Relaxed structures: MgZn2O3

One point defect at a time was put into MgZn2O3: O vacancy (site 5 of 6); H interstitial. The perfect cell has 36 atoms. Its lattice was held, and the atoms relaxed.

A neutral O vacancy (site 5 of 6) in MgZn2O3 (P3m1), 36-atom cell, relaxed in PBE:
{"group": "P31m", "cell": {"a": 5.701, "c": 15.708}, "sites": [["Mg", "3c", 0, 0.334, 0.3304], ["Mg", "3c", 0, 0.337, 0.9955], ["O", "1a", 0, 0, 0.293], ["O", "1a", 0, 0, 0.6262], ["O", "2b", "1/3", "2/3", 0.292], ["O", "2b", "1/3", "2/3", 0.6291], ["O", "2b", "1/3", "2/3", 0.9617], ["O", "3c", 0, 0.3262, 0.7975], ["O", "3c", 0, 0.3314, 0.1227], ["O", "3c", 0, 0.3345, 0.4579], ["Zn", "1a", 0, 0, 0.1659], ["Zn", "1a", 0, 0, 0.4989], ["Zn", "1a", 0, 0, 0.8541], ["Zn", "2b", "1/3", "2/3", 0.1648], ["Zn", "2b", "1/3", "2/3", 0.5011], ["Zn", "2b", "1/3", "2/3", 0.8321], ["Zn", "3c", 0, 0.3293, 0.6693]]}

A neutral H interstitial in MgZn2O3 (P3m1), 36-atom cell, relaxed in PBE:
37
Lattice="4.9372 2.8505 0 -4.9372 2.8505 0 0 0 15.7084" pbc="T T T"
Mg -3.288 1.899 0.059
Mg 0.003 1.898 0.059
O 3.292 1.9 1.949
O -3.291 1.9 2.037
O 0 1.9 2.037
Zn 1.671 0.964 2.62
Zn -0.024 3.815 2.62
Zn 3.292 3.772 2.62
O 1.669 0.966 4.619
O -0.028 3.817 4.618
O 3.289 3.773 4.619
Mg -3.294 1.901 5.077
Mg -0.002 1.902 5.077
Mg 3.289 1.902 5.237
O -3.296 1.903 7.069
O -0.004 1.903 7.069
O 3.287 1.903 7.29
Zn 1.55 0.899 7.714
Zn -1.65 1.059 7.714
Zn 0.087 3.75 7.715
Zn 3.286 1.903 9.634
O 1.604 0.93 9.758
O -1.649 0.996 9.758
O 0.033 3.782 9.76
Zn -3.295 1.902 10.435
Zn -0.003 1.902 10.435
H -1.633 4.744 11.746
O -3.288 1.898 12.449
O 0.004 1.898 12.449
O -1.64 4.748 12.725
Zn -1.642 1.078 13.182
Zn -3.4 3.734 13.182
Zn 0.118 3.732 13.185
O -1.642 0.968 15.152
O -3.305 3.789 15.152
O 0.021 3.789 15.154
Mg -1.643 4.749 15.68
